Relaxed structures: RhGeO4

A uniaxial stress strained RhGeO4 along [010]. Positive strain is tensile. Indices refer to the conventional cell of the ordered crystal (Cmmm). The atoms and the rest of the lattice relaxed, so that the only stress is the imposed one.

RhGeO4 (Cmmm), relaxed in vdW-DF3-opt1 (Quantum ESPRESSO):
{"group": "Cmmm", "cell": {"a": 6.31, "b": 6.321, "c": 3.001}, "sites": [["Ge", "2c", 0, 0.5, 0.5], ["O", "4h", 0.2002, 0, 0.5], ["O", "4i", 0, 0.312, 0], ["Rh", "2a", 0, 0, 0]]}

RhGeO4 (Cmmm), relaxed in HSE06 (our DFT code):
{"group": "Cmmm", "cell": {"a": 6.303, "b": 6.313, "c": 2.954}, "sites": [["Ge", "2c", 0, 0.5, 0.5], ["O", "4g", 0.1882, 0.5, 0], ["O", "4j", 0, 0.2011, 0.5], ["Rh", "2a", 0, 0, 0]]}

RhGeO4 (Cmmm), relaxed in LDA (SIESTA):
{"group": "Cmmm", "cell": {"a": 6.251, "b": 6.27, "c": 2.999}, "sites": [["Ge", "2c", 0, 0.5, 0.5], ["O", "4h", 0.198, 0, 0.5], ["O", "4i", 0, 0.3106, 0], ["Rh", "2a", 0, 0, 0]]}

RhGeO4 (Cmmm), -1% uniaxial strain along [010], relaxed in r2SCAN (our DFT code):
{"group": "Cmmm", "cell": {"a": 6.262, "b": 6.31, "c": 2.987}, "sites": [["Ge", "2c", 0, 0.5, 0.5], ["O", "4g", 0.1873, 0.5, 0], ["O", "4j", 0, 0.2018, 0.5], ["Rh", "2a", 0, 0, 0]]}

RhGeO4 (Cmmm), -1% uniaxial strain along [010], relaxed in PBEsol (our DFT code):
{"group": "Cmmm", "cell": {"a": 6.248, "b": 6.3, "c": 2.998}, "sites": [["Ge", "2c", 0, 0.5, 0.5], ["O", "4g", 0.188, 0.5, 0], ["O", "4j", 0, 0.1994, 0.5], ["Rh", "2a", 0, 0, 0]]}

RhGeO4 (Cmmm), -1% uniaxial strain along [010], relaxed in vdW-DF3-opt1 (Quantum ESPRESSO):
{"group": "Cmmm", "cell": {"a": 6.258, "b": 6.306, "c": 3.008}, "sites": [["Ge", "2c", 0, 0.5, 0.5], ["O", "4g", 0.1877, 0.5, 0], ["O", "4j", 0, 0.2001, 0.5], ["Rh", "2a", 0, 0, 0]]}

RhGeO4 (Cmmm), -1% uniaxial strain along [010], relaxed in HSE06 (our DFT code):
{"group": "Cmmm", "cell": {"a": 6.24, "b": 6.308, "c": 2.962}, "sites": [["Ge", "2c", 0, 0.5, 0.5], ["O", "4g", 0.188, 0.5, 0], ["O", "4j", 0, 0.2011, 0.5], ["Rh", "2a", 0, 0, 0]]}

RhGeO4 (Cmmm), -1% uniaxial strain along [010], relaxed in LDA (SIESTA):
{"group": "Cmmm", "cell": {"a": 6.208, "b": 6.246, "c": 3.007}, "sites": [["Ge", "2c", 0, 0.5, 0.5], ["O", "4g", 0.189, 0.5, 0], ["O", "4j", 0, 0.1979, 0.5], ["Rh", "2a", 0, 0, 0]]}

RhGeO4 (Cmmm), +1% uniaxial strain along [010], relaxed in r2SCAN (our DFT code):
{"group": "Cmmm", "cell": {"a": 6.318, "b": 6.388, "c": 2.973}, "sites": [["Ge", "2c", 0, 0.5, 0.5], ["O", "4h", 0.2018, 0, 0.5], ["O", "4i", 0, 0.3125, 0], ["Rh", "2a", 0, 0, 0]]}

RhGeO4 (Cmmm), +1% uniaxial strain along [010], relaxed in PBEsol (our DFT code):
{"group": "Cmmm", "cell": {"a": 6.309, "b": 6.374, "c": 2.983}, "sites": [["Ge", "2c", 0, 0.5, 0.5], ["O", "4h", 0.1994, 0, 0.5], ["O", "4i", 0, 0.3115, 0], ["Rh", "2a", 0, 0, 0]]}

RhGeO4 (Cmmm), +1% uniaxial strain along [010], relaxed in vdW-DF3-opt1 (Quantum ESPRESSO):
{"group": "Cmmm", "cell": {"a": 6.315, "b": 6.385, "c": 2.994}, "sites": [["Ge", "2c", 0, 0.5, 0.5], ["O", "4h", 0.2002, 0, 0.5], ["O", "4i", 0, 0.3118, 0], ["Rh", "2a", 0, 0, 0]]}

RhGeO4 (Cmmm), +1% uniaxial strain along [010], relaxed in HSE06 (our DFT code):
{"group": "Cmmm", "cell": {"a": 6.318, "b": 6.366, "c": 2.947}, "sites": [["Ge", "2c", 0, 0.5, 0.5], ["O", "4h", 0.2011, 0, 0.5], ["O", "4i", 0, 0.3117, 0], ["Rh", "2a", 0, 0, 0]]}

RhGeO4 (Cmmm), +1% uniaxial strain along [010], relaxed in LDA (SIESTA):
{"group": "Cmmm", "cell": {"a": 6.256, "b": 6.333, "c": 2.991}, "sites": [["Ge", "2c", 0, 0.5, 0.5], ["O", "4h", 0.198, 0, 0.5], ["O", "4i", 0, 0.3103, 0], ["Rh", "2a", 0, 0, 0]]}

RhGeO4 (Cmmm), +2% uniaxial strain along [010], relaxed in r2SCAN (our DFT code):
{"group": "Cmmm", "cell": {"a": 6.321, "b": 6.452, "c": 2.966}, "sites": [["Ge", "2c", 0, 0.5, 0.5], ["O", "4h", 0.2018, 0, 0.5], ["O", "4i", 0, 0.3125, 0], ["Rh", "2a", 0, 0, 0]]}

RhGeO4 (Cmmm), +2% uniaxial strain along [010], relaxed in PBEsol (our DFT code):
{"group": "Cmmm", "cell": {"a": 6.313, "b": 6.437, "c": 2.977}, "sites": [["Ge", "2c", 0, 0.5, 0.5], ["O", "4h", 0.1994, 0, 0.5], ["O", "4i", 0, 0.3115, 0], ["Rh", "2a", 0, 0, 0]]}

RhGeO4 (Cmmm), +2% uniaxial strain along [010], relaxed in vdW-DF3-opt1 (Quantum ESPRESSO):
{"group": "Cmmm", "cell": {"a": 6.319, "b": 6.448, "c": 2.987}, "sites": [["Ge", "2c", 0, 0.5, 0.5], ["O", "4h", 0.2002, 0, 0.5], ["O", "4i", 0, 0.3117, 0], ["Rh", "2a", 0, 0, 0]]}

RhGeO4 (Cmmm), +2% uniaxial strain along [010], relaxed in HSE06 (our DFT code):
{"group": "Cmmm", "cell": {"a": 6.324, "b": 6.429, "c": 2.94}, "sites": [["Ge", "2c", 0, 0.5, 0.5], ["O", "4h", 0.2011, 0, 0.5], ["O", "4i", 0, 0.3117, 0], ["Rh", "2a", 0, 0, 0]]}

RhGeO4 (Cmmm), +2% uniaxial strain along [010], relaxed in LDA (SIESTA):
{"group": "Cmmm", "cell": {"a": 6.261, "b": 6.396, "c": 2.984}, "sites": [["Ge", "2c", 0, 0.5, 0.5], ["O", "4h", 0.198, 0, 0.5], ["O", "4i", 0, 0.3101, 0], ["Rh", "2a", 0, 0, 0]]}

RhGeO4 (Cmmm), +2% uniaxial strain along [010], other dimensions held, relaxed in r2SCAN (our DFT code):
{"group": "Cmmm", "cell": {"a": 6.314, "b": 6.452, "c": 2.979}, "sites": [["Ge", "2c", 0, 0.5, 0.5], ["O", "4h", 0.2014, 0, 0.5], ["O", "4i", 0, 0.3126, 0], ["Rh", "2a", 0, 0, 0]]}

RhGeO4 (Cmmm), +2% uniaxial strain along [010], other dimensions held, relaxed in PBEsol (our DFT code):
{"group": "Cmmm", "cell": {"a": 6.305, "b": 6.437, "c": 2.99}, "sites": [["Ge", "2c", 0, 0.5, 0.5], ["O", "4h", 0.199, 0, 0.5], ["O", "4i", 0, 0.3116, 0], ["Rh", "2a", 0, 0, 0]]}

RhGeO4 (Cmmm), +2% uniaxial strain along [010], other dimensions held, relaxed in vdW-DF3-opt1 (Quantum ESPRESSO):
{"group": "Cmmm", "cell": {"a": 6.31, "b": 6.448, "c": 3.001}, "sites": [["Ge", "2c", 0, 0.5, 0.5], ["O", "4h", 0.1998, 0, 0.5], ["O", "4i", 0, 0.3119, 0], ["Rh", "2a", 0, 0, 0]]}

RhGeO4 (Cmmm), +2% uniaxial strain along [010], other dimensions held, relaxed in HSE06 (our DFT code):
{"group": "Cmmm", "cell": {"a": 6.313, "b": 6.429, "c": 2.954}, "sites": [["Ge", "2c", 0, 0.5, 0.5], ["O", "4h", 0.2007, 0, 0.5], ["O", "4i", 0, 0.3119, 0], ["Rh", "2a", 0, 0, 0]]}

RhGeO4 (Cmmm), +2% uniaxial strain along [010], other dimensions held, relaxed in LDA (SIESTA):
{"group": "Cmmm", "cell": {"a": 6.252, "b": 6.396, "c": 2.999}, "sites": [["Ge", "2c", 0, 0.5, 0.5], ["O", "4h", 0.1976, 0, 0.5], ["O", "4i", 0, 0.3102, 0], ["Rh", "2a", 0, 0, 0]]}
